In3GaAl2N6 (P3m1)

In3GaAl2N6 was built from In3GaAl2N6 (P3m1; itself made from AlN by substitution) by rearranging the Al and Ga atoms into a pattern of space group P3m1.

Method
Structure relaxed by PBEsol in the program VASP. Also run on that structure: the hybrid HSE06@PBE (GPAW). Relaxed separately: the machine-learned potential PET-OMat-S.

Computing times, on virtual CPUs of a shared server
Method | k-points | One run
PBEsol (VASP) | 8×8×1 | not given
SCAN (VASP) | 8×8×1 | not given
HSE06@PBE (GPAW) | 5×5×1 | 8.5 min on 8 CPUs
PET-OMat-S | n/a | under 1 s on 1 CPU
One run is the wall time to compute the 24-atom cell from scratch, at fixed geometry with those k-points, plus any analysis of its bands, orbitals and charges, which differs between methods.

Properties
Property | Method and value
Band gap (eV) | PBEsol gives 0.35, HSE06@PBE gives 1.39
Formation energy (eV/atom) | PBEsol gives −0.522, PET-OMat-S gives −0.452
Volume per atom (Å³) | PBEsol gives 13.07, PET-OMat-S gives 13.47
Bulk modulus (GPa) | PET-OMat-S gives 144
Harmonic-mean electron mass (m_e) | PBEsol gives 0.103

In PBEsol the gap is direct in this ordered cell; the valence edge is mainly N p; the conduction edge is mainly N s and In s.

Stability
At 0 K, PET-OMat-S finds no imaginary vibration at the zone centre.

Structure
The crystal is trigonal (P3m1). Its primitive cell in extended XYZ format, in Å:
24
Lattice="3.3266 0 0 -1.6633 -2.8809 0 0 0 -32.7317" pbc="T T T"
N 0 0 -11.865
N 0 0 -28.332
N 0 -1.921 -14.268
N 0 -1.921 -30.744
N 0 0 -5.855
N 0 0 -22.332
N 0 -1.921 -8.886
N 0 -1.921 -25.352
N 0 0 -0.428
N 0 0 -16.81
N 0 -1.921 -3.453
N 0 -1.921 -19.817
Al 0 -1.921 -5.323
Al 0 -1.921 -32.623
Al 0 0 -13.735
Al 0 0 -30.2
Ga 0 -1.921 -21.742
Ga 0 -1.921 -16.214
In 0 -1.921 -11.027
In 0 -1.921 -27.493
In 0 0 -8.038
In 0 0 -24.507
In 0 0 -2.61
In 0 0 -18.983